Crystal record: Tl2MnNb6O18 (P-3m1)

The starting structure is that of Tl2TiTa6O18 (C2), with Ti replaced by Mn, and Ta replaced by Nb.

VASP relaxed the atoms and the lattice in PBE+U, with PBE PAW potentials (O, Mn_pv, Nb_pv, Tl_d), a 520 eV cutoff, Gaussian smearing of 0.05 eV, U = 3.9 eV on Mn d and 4×4×3 k-points along the computed cell's own vectors. r2SCAN was run once at that geometry, with no U, from the same starting spins. The spins are collinear and spin–orbit coupling is left out, so no moment has an orbital part. An atom's moment is the part within a sphere round it, so the atoms' moments needn't add up to the cell's. In a test, such moments on V to Ni lay typically 0.2 to 0.4 μB from measured ordered moments.

Computing times, on virtual CPUs of a shared Intel Xeon server
Method | k-points | Work | Runs | Total CPU time
PBE+U (VASP) | 4×4×3 | 1 cell of 27 atoms, relaxed | 2 | 43 min
r2SCAN (VASP) | 4×4×3 | 1 cell of 27 atoms, fixed geometry | 1 | 71 min
A total includes any relaxation, mostly from another method's geometry, and further runs for band edges, spin states, other properties or references, whose cells and meshes can differ.

The PBE+U formation energy is against the pure elements, each relaxed by the same method but with no U on Mn. It includes the fitted corrections of Wang et al. (2021) that the Materials Project uses: −0.687 eV for each O and −1.668 eV for each Mn. In a test on known compounds, such values lay typically 0.05 eV per atom from measured enthalpies, and over 0.18 in one case of ten. It doesn't show whether the crystal is stable against other compounds.

The crystal is trigonal (P-3m1). Its 27-atom cell in POSCAR format:
Tl2MnNb6O18
1.0
6.6537 -3.8415 0.0105
6.6537 3.8415 0.0105
-0.0129 0 8.1775
O Mn Nb Tl
18 1 6 2
Direct
0.4524 0.0989 0.1681
0.1061 0.4451 0.1681
0.4524 0.4451 0.1681
0.5549 0.8939 0.8319
0.9011 0.5476 0.8319
0.5549 0.5476 0.8319
0.8588 0.2861 0.1005
0.2933 0.8515 0.1005
0.8588 0.8515 0.1005
0.1485 0.7067 0.8995
0.7139 0.1412 0.8995
0.1485 0.1412 0.8995
0.1206 0.7623 0.3663
0.7696 0.1134 0.3663
0.1206 0.1134 0.3663
0.8866 0.2304 0.6337
0.2377 0.8794 0.6337
0.8866 0.8794 0.6337
0.0036 0.9964 0.5
0.1715 0.6607 0.1548
0.6679 0.1642 0.1548
0.1715 0.1642 0.1548
0.8358 0.3321 0.8452
0.3393 0.8285 0.8452
0.8358 0.8285 0.8452
0.337 0.3297 0.7083
0.6703 0.663 0.2917

Spin moments in μB, in the same order of atoms:
PBE+U: 0.00 0.00 0.00 0.00 0.00 0.00 −0.01 −0.01 −0.01 −0.01 −0.01 −0.01 −0.03 −0.03 −0.03 −0.03 −0.03 −0.03 3.00 0.02 0.02 0.02 0.02 0.02 0.02 0.00 0.00
r2SCAN: 0.00 0.00 0.00 0.00 0.00 0.00 0.00 0.00 0.00 0.00 0.00 0.00 0.00 0.00 0.00 0.00 0.00 0.00 2.79 0.02 0.02 0.02 0.02 0.02 0.02 0.00 0.00

Net spin moment of the 27-atom cell: PBE+U gives 3.00 μB, r2SCAN gives 3.00 μB
Formation energy: PBE+U gives −2.707 eV/atom
Volume: PBE+U gives 15.48 Å³ per atom

In PBE+U the state given has parallel spins, and a gap at the computed k-points. Its spins started with sizes of 5 μB on Mn and 0.6 μB on Nb. The crystal was relaxed from a start with parallel spins. No other order was tried, so the true one is left open. The relaxation kept the symmetry of the atoms and their starting spins. Any distortions of under 0.02 Å were then averaged out. The crystal started in the space group C2 and ended in P-3m1.